Trigonal CuGaC4P3N from first principles

This crystal was derived from CuBC4N4 (P-43m) by replacing B by Ga, then replacing 75% of the N by P in an ordered pattern.

How was it computed?
r2SCAN: meta-GGA DFT (our DFT code), gave the structure
HSE06: hybrid DFT (our DFT code), at the r2SCAN geometry
PBEsol: plane-wave DFT (VASP), relaxed for itself

Computing times, on virtual CPUs of a shared AMD EPYC server
Method | k-points | One run
r2SCAN (our DFT code) | 5×5×5 | 70 s on 1 CPU
PBEsol (VASP) | 5×5×5 | not given
r2SCAN+D3(BJ)-ATM (our DFT code) | 5×5×5 | 39 s on 1 CPU
HSE06 (our DFT code) | 3×3×3 | 66 s on 1 CPU
DD-r2SCANH (our DFT code) | 3×3×3 | 2.3 min on 1 CPU
One run is the wall time to compute the 10-atom cell from scratch, at fixed geometry with those k-points, plus any analysis of its bands, orbitals and charges, which differs between methods. One run of DD-r2SCANH (our DFT code) leaves out the run for its permittivity.

The cell's proportions changed by 27% as it relaxed. The formation energy's elemental references include diamond-cubic C and orthorhombic P.

Where are the atoms?
The crystal is trigonal (R3m). Its primitive cell in extended XYZ format, in Å:
10
Lattice="3.7051 5.2398 0.4337 4.0592 -2.4947 4.3209 3.7051 -2.9955 -4.3209" pbc="T T T"
Ga 5.697 -0.179 0.31
C 3.758 -0.115 0.199
C 6.403 -1.985 0.199
C 6.403 0.82 1.819
C 6.367 0.769 -1.332
P 2.227 -0.008 0.015
P 7.014 -3.393 0.015
P 7.014 1.684 2.946
N 6.752 1.313 -2.274
Cu 7.387 2.212 -3.831

What does the calculation predict?
Band gap (eV): r2SCAN gives 3.22, HSE06 gives 4.06, PBEsol gives 2.44
Formation energy (eV/atom): r2SCAN gives 0.828, PBEsol gives 0.972
Volume per atom (Å³): r2SCAN gives 26.24, PBEsol gives 24.48
Mean static permittivity: r2SCAN gives 3.9, PBEsol gives 4.8

In r2SCAN the gap is indirect; the valence edge is mainly C p and P p; the conduction edge is mainly P p and C p. The hybrid DD-r2SCANH in our DFT code disagrees on the band gap, giving 5.29 eV. LDA in our DFT code has no result, as its relaxation didn't settle in 14 steps.

What is known of its stability?
At 0 K, r2SCAN finds a vibration that is very soft or unstable. In r2SCAN it is unstable against its elements.